Trigonal Mn2AlSi2 from first principles

This crystal was derived from Co2AlSi2 (P-3m1) by replacing Co by Mn.

How was it computed?
Structure relaxed by r2SCAN in our DFT code. Relaxed separately: the hybrid HSE06 (our DFT code) and PBEsol (our DFT code).

Computing times, on virtual CPUs of a shared AMD EPYC server
Method | k-points | One run
r2SCAN (our DFT code) | 12×12×9 | 88 s on 1 CPU
PBEsol (our DFT code) | 12×12×9 | 60 s on 1 CPU
r2SCAN+SOC (VASP) | 12×12×9 | not given
rMS-RPBEl (VASP) | 12×12×9 | not given
r2SCAN+rVV10 (our DFT code) | 12×12×9 | 71 s on 2 CPUs
HSE06 (our DFT code) | 10×10×7 | 32 s on 8 CPUs
RPA@PBEsol (VASP) | n/a | not given
PBEsol+DMFT (w2dynamics) | 14×14×12 | not given
One run is the wall time to compute the 5-atom cell from scratch, at fixed geometry with those k-points, plus any analysis of its bands, orbitals and charges, which differs between methods. The RPA's time for a cell covers about twenty starts of its program, on the primitive cell and several k-meshes, which count as one run. DMFT's k-points and times are for primitive cells, which can have fewer atoms, and one run covers its bands and all the iterations of its loop.

A machine-learned potential finds that this structure, once disturbed, distorts and gains at least 71 meV per atom. r2SCAN tends to overstate a metal's moments. The formation energy's elemental references include antiferromagnetic fcc Mn. HSE06 tends to make a metal's bands too wide and its moments too large, so a GGA is often nearer to measurement. Bulk Mn2AlSi2 was computed with parallel spins. At its relaxed geometry under PBEsol, one antiparallel start ends about 15 meV per magnetic atom lower, so the moment, gap and stability given are not the ground state's. That test may not hold for r2SCAN, which finds much larger moments.

What does the calculation predict?
Formation energy (eV/atom): r2SCAN gives −0.147, HSE06 gives 0.157, PBEsol gives −0.231
Spin moment per atom (μB): r2SCAN gives 0.92, HSE06 gives 1.08, PBEsol gives 0.73
Volume per atom (Å³): r2SCAN gives 13.76, HSE06 gives 14.37, PBEsol gives 13.22
Bulk modulus (GPa): PBEsol gives 120

It has no band gap in r2SCAN, and the states at the Fermi level are mainly Mn d. It has none in HSE06 either. Dynamical mean-field theory (PBEsol+DMFT in w2dynamics; U = 6 eV and J = 0.76 eV on Mn d) describes the paramagnet at 600 K. Such results depend on U and J. The paramagnet is a metal whose quasiparticles are damped, so its mass enhancement is rough. It has a mass enhancement of 2.6 and unscreened d moments of up to 1.3 μB.

What is known of its stability?
At 0 K, r2SCAN finds no imaginary vibration at the zone centre, though HSE06 finds almost no stiffness against one strain. The RPA's numerical error is about 5 meV per atom in a crystal with a clear gap and 15 in one without (40 in a magnetic metal), or at times three times that, so it doesn't resolve smaller differences. Its formation energies count from magnetic elements whose own energies can be 0.1 to 0.2 eV per atom off. In RPA@PBEsol (VASP), at the r2SCAN geometry and so with some strain energy, this crystal's formation energy from the elements is −0.123 eV/atom.

Where are the atoms?
The crystal is trigonal (P-3m1). Its primitive cell in extended XYZ format, in Å:
5
Lattice="4.1304 0 0 -2.0652 3.5771 0 0 0 4.6552" pbc="T T T"
Al 0 0 0
Si 0 2.385 2.987
Si 2.065 1.192 1.668
Mn 0 2.385 0.64
Mn 2.065 1.192 4.015